Trigonal ScIn2Al3As6 from first principles

ScIn2Al3As6 was built from GaAlN2 (P3m1; itself made from GaN by substitution) by replacing Ga by In, then replacing 33.3% of the In by Sc in an ordered pattern, then replacing N by As.

How was it computed?
The DFT code relaxed the cell in PBE, with the DFT code's soft PAW datasets, plane waves to 420 eV, Gaussian smearing of 0.02 eV. That geometry also served for the hybrid HSE06. A copy was also relaxed with the machine-learned potential MACE-MPA-0.

Computing times, on virtual CPUs of a shared Intel Xeon (Granite Rapids) server
Method | k-points | One run
PBE | 8×8×2 | 2.1 min on 1 CPU
r2SCAN+rVV10 | 8×8×2 | 78 s on 1 CPU
HSE06 | 5×5×1 | 4.1 min on 2 CPUs
MACE-MPA-0 | n/a | under 1 s on 1 CPU
One run is the wall time to compute the 12-atom cell from scratch, at fixed geometry with those k-points, plus any analysis of its bands, orbitals and charges, which differs between methods.

The HSE06 k-mesh misses a band edge, which was reached by a step of 0.08 eV along the PBE bands.

What does the calculation predict?
Method | Band gap (eV) | Formation energy (eV/atom) | Volume per atom (Å³) | Bulk modulus (GPa)
PBE | 0.63 | −0.433 | 26.31 | n/a
HSE06 | 1.25 | n/a | n/a | n/a
MACE-MPA-0 | n/a | −0.430 | 26.36 | 63

In PBE the gap is indirect; the valence edge is mainly As p. r2SCAN+rVV10 in a DFT program disagrees on the formation energy, giving −0.564 eV/atom.

What is known of its stability?
At 0 K, MACE-MPA-0 finds no imaginary vibration in a supercell of 48 atoms.

Where are the atoms?
Trigonal, P3m1 (No. 156), with a = 4.185 Å, c = 20.818 Å
As 1b (1/3, 2/3, 0.2870), 1a (0, 0, 0.1298), 1b (1/3, 2/3, 0.6178), 1a (0, 0, 0.4429), 1b (1/3, 2/3, 0.9730), 1a (0, 0, 0.7962)
Al 1b (1/3, 2/3, 0.1670), 1a (0, 0, 0.3244), 1a (0, 0, 0.0098)
Sc 1b (1/3, 2/3, 0.4898)
In 1a (0, 0, 0.6681), 1b (1/3, 2/3, 0.8442)